Relaxed structures: Y3Zn2Ga

In Y3Zn2Ga, every Y atom was replaced by La or Lu. Each began in the structure of Y3Zn2Ga, and the atoms and the lattice relaxed within its symmetry.

Y3Zn2Ga (P4/mmm), relaxed in r2SCAN+D3(BJ)-ATM:
{"group": "P4/mmm", "cell": {"a": 3.541, "c": 10.703}, "sites": [["Ga", "1d", 0.5, 0.5, 0.5], ["Y", "1a", 0, 0, 0], ["Y", "2g", 0, 0, 0.3322], ["Zn", "2h", 0.5, 0.5, 0.1631]]}

Y3Zn2Ga (P4/mmm), relaxed in HSEsol:
{"group": "P4/mmm", "cell": {"a": 3.536, "c": 10.683}, "sites": [["Ga", "1d", 0.5, 0.5, 0.5], ["Y", "1a", 0, 0, 0], ["Y", "2g", 0, 0, 0.3324], ["Zn", "2h", 0.5, 0.5, 0.1626]]}

Y3Zn2Ga (P4/mmm), relaxed in HSE06:
{"group": "P4/mmm", "cell": {"a": 3.578, "c": 10.794}, "sites": [["Ga", "1d", 0.5, 0.5, 0.5], ["Y", "1a", 0, 0, 0], ["Y", "2g", 0, 0, 0.3327], ["Zn", "2h", 0.5, 0.5, 0.1626]]}

La3Zn2Ga (P4/mmm), relaxed in r2SCAN+D3(BJ)-ATM:
{"group": "P4/mmm", "cell": {"a": 3.717, "c": 11.373}, "sites": [["Ga", "1d", 0.5, 0.5, 0.5], ["La", "1a", 0, 0, 0], ["La", "2g", 0, 0, 0.3331], ["Zn", "2h", 0.5, 0.5, 0.1623]]}

La3Zn2Ga (P4/mmm), relaxed in HSEsol:
{"group": "P4/mmm", "cell": {"a": 3.701, "c": 11.384}, "sites": [["Ga", "1d", 0.5, 0.5, 0.5], ["La", "1a", 0, 0, 0], ["La", "2g", 0, 0, 0.3352], ["Zn", "2h", 0.5, 0.5, 0.1619]]}

Lu3Zn2Ga (P4/mmm), relaxed in PBEsol:
{"group": "P4/mmm", "cell": {"a": 3.426, "c": 10.325}, "sites": [["Ga", "1d", 0.5, 0.5, 0.5], ["Lu", "1a", 0, 0, 0], ["Lu", "2g", 0, 0, 0.3316], ["Zn", "2h", 0.5, 0.5, 0.1641]]}

Lu3Zn2Ga (P4/mmm), relaxed in r2SCAN+D3(BJ)-ATM:
{"group": "P4/mmm", "cell": {"a": 3.445, "c": 10.35}, "sites": [["Ga", "1d", 0.5, 0.5, 0.5], ["Lu", "1a", 0, 0, 0], ["Lu", "2g", 0, 0, 0.3316], ["Zn", "2h", 0.5, 0.5, 0.1636]]}

Lu3Zn2Ga (P4/mmm), relaxed in HSEsol:
{"group": "P4/mmm", "cell": {"a": 3.453, "c": 10.425}, "sites": [["Ga", "1d", 0.5, 0.5, 0.5], ["Lu", "1a", 0, 0, 0], ["Lu", "2g", 0, 0, 0.332], ["Zn", "2h", 0.5, 0.5, 0.1625]]}

Lu3Zn2Ga (P4/mmm), relaxed in HSE06:
{"group": "P4/mmm", "cell": {"a": 3.498, "c": 10.558}, "sites": [["Ga", "1d", 0.5, 0.5, 0.5], ["Lu", "1a", 0, 0, 0], ["Lu", "2g", 0, 0, 0.332], ["Zn", "2h", 0.5, 0.5, 0.1626]]}

Lu3Zn2Ga (P4/mmm), held on the lattice of Y3Zn2Ga, relaxed in r2SCAN:
{"group": "P4/mmm", "cell": {"a": 3.558, "c": 10.745}, "sites": [["Ga", "1d", 0.5, 0.5, 0.5], ["Lu", "1a", 0, 0, 0], ["Lu", "2g", 0, 0, 0.3316], ["Zn", "2h", 0.5, 0.5, 0.1628]]}

Lu3Zn2Ga (P4/mmm), held on the lattice of Y3Zn2Ga, relaxed in PBEsol:
{"group": "P4/mmm", "cell": {"a": 3.515, "c": 10.627}, "sites": [["Ga", "1d", 0.5, 0.5, 0.5], ["Lu", "1a", 0, 0, 0], ["Lu", "2g", 0, 0, 0.3315], ["Zn", "2h", 0.5, 0.5, 0.1635]]}

Lu3Zn2Ga (P4/mmm), held on the lattice of Y3Zn2Ga, relaxed in r2SCAN+D3(BJ)-ATM:
{"group": "P4/mmm", "cell": {"a": 3.541, "c": 10.701}, "sites": [["Ga", "1d", 0.5, 0.5, 0.5], ["Lu", "1a", 0, 0, 0], ["Lu", "2g", 0, 0, 0.3315], ["Zn", "2h", 0.5, 0.5, 0.1628]]}

Lu3Zn2Ga (P4/mmm), held on the lattice of Y3Zn2Ga, relaxed in HSEsol:
{"group": "P4/mmm", "cell": {"a": 3.537, "c": 10.678}, "sites": [["Ga", "1d", 0.5, 0.5, 0.5], ["Lu", "1a", 0, 0, 0], ["Lu", "2g", 0, 0, 0.332], ["Zn", "2h", 0.5, 0.5, 0.1622]]}

Lu3Zn2Ga (P4/mmm), held on the lattice of Y3Zn2Ga, relaxed in HSE06:
{"group": "P4/mmm", "cell": {"a": 3.578, "c": 10.795}, "sites": [["Ga", "1d", 0.5, 0.5, 0.5], ["Lu", "1a", 0, 0, 0], ["Lu", "2g", 0, 0, 0.3323], ["Zn", "2h", 0.5, 0.5, 0.1624]]}
